Trigonal Y2ScRu9 from first principles

This crystal was derived from Y2ScFe9 (R-3m) by replacing Fe by Ru.

r2SCAN: meta-GGA DFT (VASP), gave the structure
PBEsol: plane-wave DFT (VASP), relaxed for itself
SevenNet-0: machine-learned potential, relaxed for itself
v2-sregTM: meta-GGA DFT (VASP), at the r2SCAN geometry

Computing times, on virtual CPUs of a shared AMD EPYC server
Method | k-points | One run
r2SCAN (VASP) | 7×7×7 | not given
r2SCAN (GPAW) | 7×7×7 | 51 min on 8 CPUs
PBEsol (VASP) | 7×7×7 | not given
v2-sregTM (VASP) | 7×7×7 | not given
SevenNet-0 | n/a | under 1 s on 1 CPU
PBEsol+DMFT (w2dynamics) | 8×8×8 | not given
One run is the wall time to compute the 12-atom cell from scratch, at fixed geometry with those k-points, plus any analysis of its bands, orbitals and charges, which differs between methods. DMFT's k-points and times are for primitive cells, which can have fewer atoms, and one run covers its bands and all the iterations of its loop.

A machine-learned potential finds that this structure, once disturbed, distorts and gains at least 24 meV per atom. r2SCAN tends to overstate a metal's moments. v2-sregTM is a simplified and regularised form of Tao and Mo's meta-GGA. The density of states is a broadened average over interpolated bands, and can be 20% or more from the value at the Fermi level itself. The spins were started parallel, and another order may lie lower.

The crystal is trigonal (R-3m). Its primitive cell in extended XYZ format, in Å:
12
Lattice="-5.1841 0 0 2.592 -4.4896 0 2.592 1.4965 8.7297" pbc="T T T"
Sc 0 0 0
Ru 2.592 -1.497 4.365
Ru -2.592 -1.497 0.081
Ru 2.592 -1.497 8.648
Ru 1.272 -0.735 6.59
Ru -1.272 -2.258 2.14
Ru 2.592 -3.02 6.59
Ru -2.592 0.027 2.14
Ru -1.272 -0.735 6.59
Ru 1.272 -2.258 2.14
Y 0 0 3.661
Y 0 -2.993 5.069

Property | Method and value
Formation energy (eV/atom) | r2SCAN gives −0.109, PBEsol gives −0.043, SevenNet-0 gives −0.155
Spin moment per atom (μB) | r2SCAN gives 0.34, PBEsol gives 0.02, v2-sregTM gives 0.15
Volume per atom (Å³) | r2SCAN gives 16.93, PBEsol gives 16.48, SevenNet-0 gives 17.04
Bulk modulus (GPa) | SevenNet-0 gives 207
Density of states within 0.4 eV of E_F (states/eV per atom) | r2SCAN gives 1.09, PBEsol gives 1.29, v2-sregTM gives 1.27

It has no band gap in r2SCAN, and the states at the Fermi level are mainly Ru d. Dynamical mean-field theory (PBEsol+DMFT in w2dynamics; U = 4.7 eV and J = 0.62 eV on Ru d) describes the paramagnet at 600 K. Such results depend on U and J. The paramagnet is a Fermi liquid. It has a mass enhancement of 1.3 and no large unscreened d moment.

At 0 K, SevenNet-0 finds no imaginary vibration in a supercell of 48 atoms.